Relaxed structures: CdGeP2

In CdGeP2, one P atom in 16 was replaced by Si, S or Se. All runs used one cell of 32 atoms, in which the atoms and the lattice relaxed.

CdGeP2 (I-42d), relaxed in r2SCAN+rVV10:
{"group": "I-42d", "cell": {"a": 5.745, "c": 10.772}, "sites": [["Cd", "4a", 0, 0, 0], ["Ge", "4b", 0, 0, 0.5], ["P", "8d", 0.2168, 0.25, 0.625]]}

Si substituting for P in CdGeP2 (I-42d), 1 in 16, spin-polarized, relaxed in r2SCAN:
32
Lattice="5.7511 -5.7923 -0.0349 5.7511 5.7923 -0.0349 5.6842 0 10.8133" pbc="T T T"
Ge 2.904 -2.917 -0.016
Cd 5.749 5.764 -0.016
P 7.411 -1.416 1.277
P 4.138 1.423 1.301
P 9.918 1.448 1.336
P 7.396 4.302 1.296
Cd 5.782 -2.787 2.678
Ge 2.86 -0.005 2.657
Ge 8.631 0.014 2.672
Cd 5.733 2.897 2.67
Si 7.164 -4.531 4.024
P 4.277 -1.258 4.04
P 10.05 -1.258 4.009
P 7.164 1.246 4.024
Cd 8.546 -2.787 5.371
Ge 5.697 0.014 5.377
Ge 11.467 -0.005 5.392
Cd 8.594 2.897 5.378
P 10.161 -4.344 6.678
P 12.682 -1.491 6.718
P 10.189 1.423 6.748
P 6.917 -1.416 6.772
Cd 14.329 -0.028 8.03
Ge 11.423 -2.917 8.064
Cd 8.561 0.013 8.129
Ge 11.444 2.884 8.07
P 10.006 -1.66 9.431
P 12.913 1.629 9.39
P 10.006 4.13 9.431
P 7.099 1.629 9.472
Cd 11.45 0.013 10.733
Ge 8.568 2.884 10.792

Si substituting for P in CdGeP2 (I-42d), 1 in 16, spin-polarized, relaxed in PBEsol:
32
Lattice="5.6983 -5.7188 -0.0229 5.6983 5.7188 -0.0229 5.6553 0 10.8874" pbc="T T T"
Ge 2.859 2.85 -0.011
Cd 5.695 5.687 0.002
P 7.313 -1.405 1.309
P 4.13 1.41 1.32
P 9.834 1.428 1.347
P 7.312 4.251 1.32
Cd 5.703 -2.779 2.692
Ge 2.825 0.017 2.68
Ge 8.555 0.007 2.706
Cd 5.691 2.86 2.699
Si 7.107 -4.408 4.063
P 4.236 -1.261 4.072
P 9.977 -1.261 4.054
P 7.107 1.252 4.063
Cd 8.51 -2.779 5.434
Ge 5.658 0.007 5.419
Ge 11.388 0.017 5.446
Cd 8.522 2.86 5.427
P 10.078 -4.29 6.756
P 12.6 -1.468 6.782
P 6.901 -1.405 6.816
P 10.083 1.41 6.806
Ge 11.348 -2.886 8.146
Cd 14.217 -0.032 8.101
Ge 11.355 2.85 8.136
Cd 8.499 0.007 8.193
P 9.934 -1.617 9.506
P 12.809 1.584 9.46
P 9.934 4.106 9.506
P 7.06 1.584 9.553
Cd 11.37 0.007 10.82
Ge 14.22 2.833 10.844

Si substituting for P in CdGeP2 (I-42d), 1 in 16, spin-polarized, relaxed in r2SCAN+rVV10:
32
Lattice="5.7312 -5.774 -0.036 5.7312 5.774 -0.036 5.6624 0 10.7656" pbc="T T T"
Ge 2.896 -2.909 -0.015
Cd 5.728 5.744 -0.017
P 7.385 -1.408 1.268
P 4.126 1.418 1.294
P 9.889 1.445 1.331
P 7.368 4.286 1.289
Ge 2.849 -0.005 2.645
Cd 5.765 -2.775 2.664
Ge 8.601 0.015 2.659
Cd 5.712 2.888 2.658
Si 7.138 -4.513 4.006
P 4.261 -1.257 4.021
P 10.015 -1.257 3.99
P 7.138 1.244 4.006
Cd 8.511 -2.775 5.347
Ge 5.675 0.015 5.352
Ge 11.427 -0.005 5.366
Cd 8.564 2.888 5.353
P 10.119 -4.329 6.644
P 12.639 -1.488 6.686
P 6.892 -1.408 6.743
P 10.15 1.418 6.717
Ge 11.38 -2.909 8.026
Cd 14.28 -0.03 7.992
Ge 11.404 2.875 8.033
Cd 8.53 0.014 8.095
P 12.869 1.621 9.345
P 9.969 -1.653 9.388
P 7.07 1.621 9.431
P 9.969 4.117 9.388
Cd 11.409 0.014 10.681
Ge 8.535 2.875 10.744

S substituting for P in CdGeP2 (I-42d), 1 in 16, relaxed in r2SCAN:
32
Lattice="5.791 -5.7273 -0.0585 5.791 5.7273 -0.0585 5.6797 0 10.8582" pbc="T T T"
Cd 11.591 0.001 -0.074
Ge 2.922 -2.876 -0.023
P 4.298 1.475 1.226
P 7.45 -1.475 1.288
P 9.943 1.408 1.302
P 7.51 4.324 1.28
Ge 3.046 0.054 2.598
Cd 5.799 -2.851 2.673
Ge 8.645 0 2.653
Cd 5.833 2.953 2.672
S 7.197 -4.646 4.021
P 4.334 -1.267 4.044
P 10.06 -1.267 3.998
P 7.197 1.239 4.021
Cd 8.595 -2.851 5.368
Ge 5.749 0 5.388
Ge 11.348 0.054 5.443
Cd 8.561 2.953 5.37
P 10.243 -4.319 6.68
P 12.675 -1.404 6.703
P 6.944 -1.475 6.753
P 10.096 1.475 6.815
Cd 14.385 0.001 7.998
Ge 11.472 -2.876 8.065
Ge 11.459 2.861 8.097
Cd 8.528 -0.036 8.164
P 10.037 -1.646 9.45
P 12.961 1.614 9.391
P 10.037 4.139 9.45
P 7.113 1.614 9.509
Cd 11.545 -0.036 10.736
Ge 8.615 2.861 10.802

S substituting for P in CdGeP2 (I-42d), 1 in 16, relaxed in PBEsol:
32
Lattice="5.7444 -5.6879 -0.0555 5.7444 5.6879 -0.0555 5.6395 0 10.8568" pbc="T T T"
Cd 11.496 -0.002 -0.07
Ge 2.9 -2.856 -0.02
P 4.283 1.465 1.235
P 7.372 -1.463 1.29
P 9.889 1.401 1.307
P 7.428 4.295 1.285
Ge 3.019 0.052 2.605
Cd 5.757 -2.828 2.678
Ge 8.58 0.002 2.654
Cd 5.789 2.93 2.674
S 7.141 -4.59 4.023
P 4.298 -1.279 4.049
P 9.985 -1.279 3.997
P 7.141 1.249 4.023
Cd 8.525 -2.828 5.367
Ge 5.702 0.002 5.391
Ge 11.263 0.052 5.44
Cd 8.493 2.93 5.371
P 10.138 -4.287 6.683
P 12.599 -1.393 6.705
P 6.91 -1.463 6.755
P 9.999 1.465 6.811
Cd 14.275 -0.002 8.005
Ge 11.382 -2.856 8.066
Ge 11.373 2.838 8.099
Cd 8.465 -0.036 8.16
P 12.864 1.581 9.396
P 9.961 -1.612 9.451
P 7.058 1.581 9.506
P 9.961 4.125 9.451
Cd 11.456 -0.036 10.743
Ge 8.548 2.838 10.803

S substituting for P in CdGeP2 (I-42d), 1 in 16, relaxed in r2SCAN+rVV10:
32
Lattice="5.773 -5.7036 -0.0595 5.773 5.7036 -0.0595 5.6596 0 10.8088" pbc="T T T"
Cd 11.554 0.002 -0.072
Ge 2.914 -2.863 -0.022
P 4.296 1.472 1.217
P 7.424 -1.475 1.283
P 9.912 1.402 1.297
P 7.49 4.312 1.274
Ge 8.615 0 2.64
Ge 3.047 0.059 2.585
Cd 5.785 -2.848 2.667
Cd 5.818 2.951 2.661
S 7.174 -4.639 4.001
P 4.324 -1.264 4.023
P 10.024 -1.264 3.979
P 7.174 1.238 4.001
Cd 8.562 -2.848 5.336
Cd 8.529 2.951 5.342
Ge 5.733 0 5.363
Ge 11.301 0.059 5.418
P 10.209 -4.302 6.646
P 6.924 -1.475 6.72
P 12.631 -1.392 6.669
P 10.051 1.472 6.786
Ge 11.434 -2.863 8.025
Cd 14.339 0.002 7.955
Cd 8.495 -0.04 8.127
Ge 11.42 2.849 8.06
P 12.921 1.606 9.346
P 10.004 -1.638 9.406
P 10.004 4.126 9.406
P 7.086 1.606 9.465
Cd 11.512 -0.04 10.684
Ge 8.587 2.849 10.751

Se substituting for P in CdGeP2 (I-42d), 1 in 16, relaxed in r2SCAN:
32
Lattice="5.8058 -5.7388 -0.0674 5.8058 5.7388 -0.0674 5.6775 0 10.8863" pbc="T T T"
Cd 11.618 -0.013 -0.078
P 4.34 1.478 1.204
P 7.48 -1.461 1.262
P 9.961 1.407 1.281
P 7.542 4.312 1.257
Cd 5.779 -2.801 2.613
Ge 3.096 0.03 2.551
Ge 8.663 0.006 2.651
Cd 5.851 2.966 2.678
Se 7.209 -4.63 4.023
P 4.344 -1.27 4.049
P 10.075 -1.27 3.998
P 7.209 1.242 4.023
Cd 8.639 -2.801 5.434
Ge 5.755 0.006 5.396
Cd 8.567 2.966 5.369
Ge 11.323 0.03 5.496
P 10.264 -4.332 6.698
P 12.683 -1.427 6.723
P 6.938 -1.461 6.785
P 10.079 1.478 6.842
Cd 14.412 -0.013 7.99
Ge 11.495 -2.901 8.094
Ge 11.468 2.866 8.104
Cd 8.525 -0.035 8.211
P 12.983 1.61 9.372
P 10.048 -1.664 9.467
P 10.048 4.141 9.467
P 7.112 1.61 9.561
Cd 11.571 -0.035 10.722
Ge 14.407 2.838 10.772
Ge 8.628 2.866 10.829

Se substituting for P in CdGeP2 (I-42d), 1 in 16, relaxed in PBEsol:
32
Lattice="5.7585 -5.7005 -0.0637 5.7585 5.7005 -0.0637 5.638 0 10.8847" pbc="T T T"
Cd 11.52 -0.018 -0.073
P 4.323 1.468 1.215
P 7.403 -1.446 1.264
P 9.906 1.401 1.286
P 7.457 4.282 1.263
Cd 5.734 -2.773 2.615
Ge 3.066 0.026 2.558
Ge 8.598 0.01 2.653
Cd 5.806 2.943 2.681
Se 7.153 -4.573 4.026
P 10.001 -1.282 3.997
P 7.153 1.252 4.026
P 4.305 -1.282 4.055
Cd 8.572 -2.773 5.437
Ge 5.707 0.01 5.399
Cd 8.5 2.943 5.371
Ge 11.24 0.026 5.494
P 10.158 -4.3 6.703
P 12.607 -1.419 6.725
P 6.903 -1.446 6.788
P 9.982 1.468 6.837
Cd 14.302 -0.018 7.998
Ge 11.405 -2.883 8.097
Ge 11.382 2.842 8.105
Cd 8.464 -0.034 8.208
P 12.886 1.577 9.376
P 9.972 -1.63 9.468
P 9.972 4.127 9.468
P 7.058 1.577 9.561
Cd 11.48 -0.034 10.729
Ge 8.562 2.842 10.831
Ge 14.297 2.818 10.776

Se substituting for P in CdGeP2 (I-42d), 1 in 16, relaxed in r2SCAN+rVV10:
32
Lattice="5.7872 -5.7145 -0.0692 5.7872 5.7145 -0.0692 5.6552 0 10.8358" pbc="T T T"
Cd 11.579 -0.013 -0.076
P 4.339 1.476 1.194
P 7.521 4.299 1.249
P 7.454 -1.459 1.255
P 9.929 1.4 1.275
Ge 3.097 0.035 2.536
Cd 5.766 -2.796 2.604
Ge 8.631 0.007 2.636
Cd 5.835 2.965 2.666
Se 7.184 -4.623 4.003
P 4.332 -1.268 4.028
P 10.037 -1.268 3.978
P 7.184 1.241 4.003
Cd 8.534 2.965 5.34
Cd 8.603 -2.796 5.401
Ge 5.738 0.007 5.37
Ge 11.272 0.035 5.47
P 10.227 -4.314 6.661
P 12.635 -1.416 6.687
P 6.915 -1.459 6.751
P 10.03 1.476 6.812
Cd 14.364 -0.013 7.943
Ge 11.454 -2.889 8.052
Ge 11.426 2.853 8.064
Cd 8.489 -0.038 8.175
P 12.941 1.601 9.322
P 10.012 -1.657 9.421
P 10.012 4.128 9.421
P 7.083 1.601 9.519
Cd 11.535 -0.038 10.666
Ge 14.357 2.825 10.72
Ge 8.599 2.853 10.778
